Computed properties of GaAl2BN4 (Aem2)

GaAl2BN4 was modelled from GaAl2BN4 (I-4; itself made from AlN by substitution) by rearranging the Al and Ga atoms into a pattern of space group Aem2.

How was it computed?
The geometry is from PBE (VASP, 520 eV cutoff) under symmetry constraints. Single-point runs followed with the hybrid PBE0@PBE (GPAW). Values from the machine-learned potential PET-OMat-S follow a separate relaxation.

Computing times, on virtual CPUs of a shared server
Method | k-points | One run
PBE (VASP) | 5×5×4 | not given
MS2 (GPAW) | 5×5×4 | 5.4 min on 4 CPUs
PBE0@PBE (GPAW) | 3×3×2 | 2.3 min on 2 CPUs
PET-OMat-S | n/a | under 1 s on 1 CPU
One run is the wall time to compute the 16-atom cell from scratch, at fixed geometry with those k-points, plus any analysis of its bands, orbitals and charges, which differs between methods.

Where are the atoms?
{"space_group": "Aem2 (No. 39)", "abc_angstrom": [6.025, 6.028, 8.433], "angles": [90, 90, 90], "sites": [["B", "4c", 0.2525, 0.25, 0.25], ["N", "8d", 0.2571, 0.0291, 0.3612], ["N", "4c", 0.4712, 0.25, 0.1337], ["N", "4c", 0.0292, 0.25, 0.1439], ["Al", "4c", 0.7475, 0.25, 0.2501], ["Al", "4b", 0.5, 0, 0.0001], ["Ga", "4a", 0, 0, 0.5]]}

Al has 4 N at 1.88 to 1.93 Å; Ga has 4 N at 1.94 to 1.95 Å; B has 4 N at 1.62 to 1.64 Å.

What is known of its stability?
At 0 K, PET-OMat-S finds no imaginary vibration in a supercell of 64 atoms. In PBE another ordering, of space group I-42m, lies 25 meV/atom lower.

What does the calculation predict?
Property | Method and value
Band gap (eV) | PBE gives 3.02, PBE0@PBE gives 4.87
Formation energy (eV/atom) | PBE gives −0.947, PET-OMat-S gives −0.998
Volume per atom (Å³) | PBE gives 9.57, PET-OMat-S gives 9.58
Bulk modulus (GPa) | PET-OMat-S gives 216
Harmonic-mean electron mass (m_e) | PBE gives 0.474

In PBE the gap is direct in this ordered cell; the valence edge is mainly N p.